Relaxed structures: La2Ru2GeSi

In La2Ru2GeSi, one Si atom in 4 was replaced by Al or Pb. All runs used one cell of 24 atoms, in which the atoms and the lattice relaxed.

Al substituting for Si in La2Ru2GeSi (P4mm), 1 in 4, relaxed in r2SCAN:
{"group": "I4mm", "cell": {"a": 8.643, "c": 14.217}, "sites": [["Al", "2a", 0, 0, 0.6787], ["Ge", "8c", 0.2497, 0.2497, 0.0041], ["La", "2a", 0, 0, 0.441], ["La", "2a", 0, 0, 0.9395], ["La", "4b", 0, 0.5, 0.4388], ["La", "8c", 0.2471, 0.2471, 0.2483], ["Ru", "8d", 0, 0.2494, 0.0955], ["Ru", "8d", 0, 0.255, 0.5931], ["Si", "2a", 0, 0, 0.1747], ["Si", "4b", 0, 0.5, 0.1749]]}

Al substituting for Si in La2Ru2GeSi (P4mm), 1 in 4, relaxed in PBEsol:
{"group": "I4mm", "cell": {"a": 8.557, "c": 13.972}, "sites": [["Al", "2a", 0, 0, 0.6813], ["Ge", "8c", 0.2496, 0.2496, 0.0019], ["La", "2a", 0, 0, 0.4386], ["La", "2a", 0, 0, 0.9376], ["La", "4b", 0, 0.5, 0.4364], ["La", "8c", 0.2469, 0.2469, 0.2504], ["Ru", "8d", 0, 0.2494, 0.0955], ["Ru", "8d", 0, 0.2547, 0.5931], ["Si", "2a", 0, 0, 0.1772], ["Si", "4b", 0, 0.5, 0.1774]]}

Al substituting for Si in La2Ru2GeSi (P4mm), 1 in 4, relaxed in r2SCAN+SOC:
{"group": "I4mm", "cell": {"a": 8.642, "c": 14.218}, "sites": [["Al", "2a", 0, 0, 0.6787], ["Ge", "8c", 0.2497, 0.2497, 0.0041], ["La", "2a", 0, 0, 0.441], ["La", "2a", 0, 0, 0.9394], ["La", "4b", 0, 0.5, 0.4388], ["La", "8c", 0.2471, 0.2471, 0.2484], ["Ru", "8d", 0, 0.2493, 0.0955], ["Ru", "8d", 0, 0.2549, 0.5931], ["Si", "2a", 0, 0, 0.1748], ["Si", "4b", 0, 0.5, 0.1749]]}

Pb substituting for Si in La2Ru2GeSi (P4mm), 1 in 4, relaxed in r2SCAN:
{"group": "I4mm", "cell": {"a": 8.676, "c": 14.375}, "sites": [["Ge", "8c", 0.2487, 0.2487, 0.5035], ["La", "2a", 0, 0, 0.4442], ["La", "2a", 0, 0, 0.9427], ["La", "4b", 0, 0.5, 0.4386], ["La", "8c", 0.2384, 0.2384, 0.2468], ["Pb", "2a", 0, 0, 0.705], ["Ru", "8d", 0, 0.25, 0.0932], ["Ru", "8d", 0, 0.2574, 0.592], ["Si", "2a", 0, 0, 0.1687], ["Si", "4b", 0, 0.5, 0.1727]]}

Pb substituting for Si in La2Ru2GeSi (P4mm), 1 in 4, relaxed in PBEsol:
{"group": "I4mm", "cell": {"a": 8.585, "c": 14.126}, "sites": [["Ge", "8c", 0.249, 0.249, 0.5013], ["La", "2a", 0, 0, 0.4413], ["La", "2a", 0, 0, 0.942], ["La", "4b", 0, 0.5, 0.4356], ["La", "8c", 0.2387, 0.2387, 0.2493], ["Pb", "2a", 0, 0, 0.7059], ["Ru", "8d", 0, 0.2506, 0.0934], ["Ru", "8d", 0, 0.2571, 0.5917], ["Si", "2a", 0, 0, 0.1714], ["Si", "4b", 0, 0.5, 0.1756]]}

Pb substituting for Si in La2Ru2GeSi (P4mm), 1 in 4, relaxed in r2SCAN+SOC:
{"group": "I4mm", "cell": {"a": 8.673, "c": 14.369}, "sites": [["Ge", "8c", 0.2488, 0.2488, 0.5035], ["La", "2a", 0, 0, 0.444], ["La", "2a", 0, 0, 0.9426], ["La", "4b", 0, 0.5, 0.4385], ["La", "8c", 0.2386, 0.2386, 0.2469], ["Pb", "2a", 0, 0, 0.7051], ["Ru", "8d", 0, 0.2501, 0.0932], ["Ru", "8d", 0, 0.2572, 0.592], ["Si", "2a", 0, 0, 0.1688], ["Si", "4b", 0, 0.5, 0.1728]]}
